Relaxed structures: In4Te2SeS

In In4Te2SeS, one S atom in 4 was replaced by P, Br or Sb. All runs used one cell of 32 atoms, in which the atoms and the lattice relaxed.

In4Te2SeS (P3m1), relaxed in PBE+D3(BJ) (Quantum ESPRESSO):
{"group": "P3m1", "cell": {"a": 4.14, "c": 16.985}, "sites": [["In", "1b", "1/3", "2/3", 0.6818], ["In", "1b", "1/3", "2/3", 0.8457], ["In", "1c", "2/3", "1/3", 0.1512], ["In", "1c", "2/3", "1/3", 0.3155], ["S", "1b", "1/3", "2/3", 0.0914], ["Se", "1c", "2/3", "1/3", 0.9174], ["Te", "1b", "1/3", "2/3", 0.4036], ["Te", "1c", "2/3", "1/3", 0.5934]]}

P substituting for S in In4Te2SeS (P3m1), 1 in 4, spin-polarized, relaxed in PBE+D3(BJ) (Quantum ESPRESSO):
{"group": "P3m1", "cell": {"a": 8.302, "c": 16.8}, "sites": [["In", "1a", 0, 0, 0.1533], ["In", "1a", 0, 0, 0.319], ["In", "1c", "2/3", "1/3", 0.6815], ["In", "1c", "2/3", "1/3", 0.8478], ["In", "3d", 0.0001, 0.5, 0.3193], ["In", "3d", 0.1598, 0.3197, 0.8519], ["In", "3d", 0.1674, 0.3347, 0.6848], ["In", "3d", 0.5, 0, 0.1532], ["P", "1a", 0, 0, 0.9188], ["S", "3d", 0.0007, 0.5003, 0.9049], ["Se", "1c", "2/3", "1/3", 0.0815], ["Se", "3d", 0.1666, 0.3332, 0.082], ["Te", "1a", 0, 0, 0.5958], ["Te", "1c", "2/3", "1/3", 0.408], ["Te", "3d", 0.0017, 0.5008, 0.5941], ["Te", "3d", 0.1666, 0.3331, 0.4079]]}

Br substituting for S in In4Te2SeS (P3m1), 1 in 4, relaxed in PBE+D3(BJ) (Quantum ESPRESSO):
{"group": "P3m1", "cell": {"a": 8.361, "c": 16.909}, "sites": [["Br", "1a", 0, 0, 0.9087], ["In", "1a", 0, 0, 0.1564], ["In", "1a", 0, 0, 0.3212], ["In", "1c", "2/3", "1/3", 0.6862], ["In", "1c", "2/3", "1/3", 0.8528], ["In", "3d", 0.168, 0.3361, 0.6793], ["In", "3d", 0.1837, 0.3674, 0.8451], ["In", "3d", 0.5, 0, 0.3194], ["In", "3d", 0.5003, 0.0006, 0.154], ["S", "3d", 0.0002, 0.5001, 0.9136], ["Se", "1c", "2/3", "1/3", 0.082], ["Se", "3d", 0.166, 0.332, 0.0838], ["Te", "1a", 0, 0, 0.5947], ["Te", "1c", "2/3", "1/3", 0.4073], ["Te", "3d", 0.1671, 0.3343, 0.4078], ["Te", "3d", 0.5029, 0.0058, 0.5938]]}

Sb substituting for S in In4Te2SeS (P3m1), 1 in 4, spin-polarized, relaxed in PBE+D3(BJ) (Quantum ESPRESSO):
{"group": "P3m1", "cell": {"a": 8.356, "c": 16.994}, "sites": [["In", "1a", 0, 0, 0.1589], ["In", "1a", 0, 0, 0.3225], ["In", "1c", "2/3", "1/3", 0.6789], ["In", "1c", "2/3", "1/3", 0.8436], ["In", "3d", 0.1668, 0.3335, 0.846], ["In", "3d", 0.1687, 0.3373, 0.681], ["In", "3d", 0.5002, 0.0005, 0.3209], ["In", "3d", 0.5006, 0.0012, 0.1565], ["S", "3d", 0.0002, 0.5001, 0.9008], ["Sb", "1a", 0, 0, 0.9286], ["Se", "1c", "2/3", "1/3", 0.085], ["Se", "3d", 0.1662, 0.3324, 0.0876], ["Te", "1a", 0, 0, 0.596], ["Te", "1c", "2/3", "1/3", 0.4081], ["Te", "3d", 0.1673, 0.3346, 0.4081], ["Te", "3d", 0.5, 0, 0.5919]]}
